Relaxed structures: Sr2TiSnO6

Biaxial strain was applied to Sr2TiSnO6 in the (001) plane. Positive strain is tensile. The atoms and the rest of the lattice relaxed, so that the only stress is the imposed one.

Sr2TiSnO6 (Fm-3m), -2% biaxial strain in the (001) plane, relaxed in PBEsol (VASP):
{"group": "I4/mmm", "cell": {"a": 5.517, "c": 8.063}, "sites": [["O", "4e", 0, 0, 0.2555], ["O", "8h", 0.2437, 0.2437, 0.5], ["Sn", "2a", 0, 0, 0], ["Sr", "4d", 0, 0.5, 0.25], ["Ti", "2b", 0, 0, 0.5]]}

Sr2TiSnO6 (Fm-3m), -1% biaxial strain in the (001) plane, relaxed in PBEsol (VASP):
{"group": "I4/mmm", "cell": {"a": 5.573, "c": 8.01}, "sites": [["O", "4e", 0, 0, 0.2558], ["O", "8h", 0.2438, 0.2438, 0.5], ["Sn", "2a", 0, 0, 0], ["Sr", "4d", 0, 0.5, 0.25], ["Ti", "2b", 0, 0, 0.5]]}

Sr2TiSnO6 (Fm-3m), +1% biaxial strain in the (001) plane, relaxed in PBEsol (VASP):
{"group": "I4/mmm", "cell": {"a": 5.685, "c": 7.914}, "sites": [["O", "4e", 0, 0, 0.2563], ["O", "8h", 0.2441, 0.2441, 0.5], ["Sn", "2a", 0, 0, 0], ["Sr", "4d", 0, 0.5, 0.25], ["Ti", "2b", 0, 0, 0.5]]}

Sr2TiSnO6 (Fm-3m), +2% biaxial strain in the (001) plane, relaxed in PBEsol (VASP):
{"group": "I4/mmm", "cell": {"a": 5.742, "c": 7.872}, "sites": [["O", "4e", 0, 0, 0.2566], ["O", "8h", 0.2442, 0.2442, 0.5], ["Sn", "2a", 0, 0, 0], ["Sr", "4d", 0, 0.5, 0.25], ["Ti", "2b", 0, 0, 0.5]]}

Sr2TiSnO6 (Fm-3m), +2% biaxial strain in the (001) plane, other dimensions held, relaxed in PBEsol (VASP):
{"group": "I4/mmm", "cell": {"a": 5.742, "c": 7.961}, "sites": [["O", "4e", 0, 0, 0.2565], ["O", "8h", 0.2441, 0.2441, 0.5], ["Sn", "2a", 0, 0, 0], ["Sr", "4d", 0, 0.5, 0.25], ["Ti", "2b", 0, 0, 0.5]]}
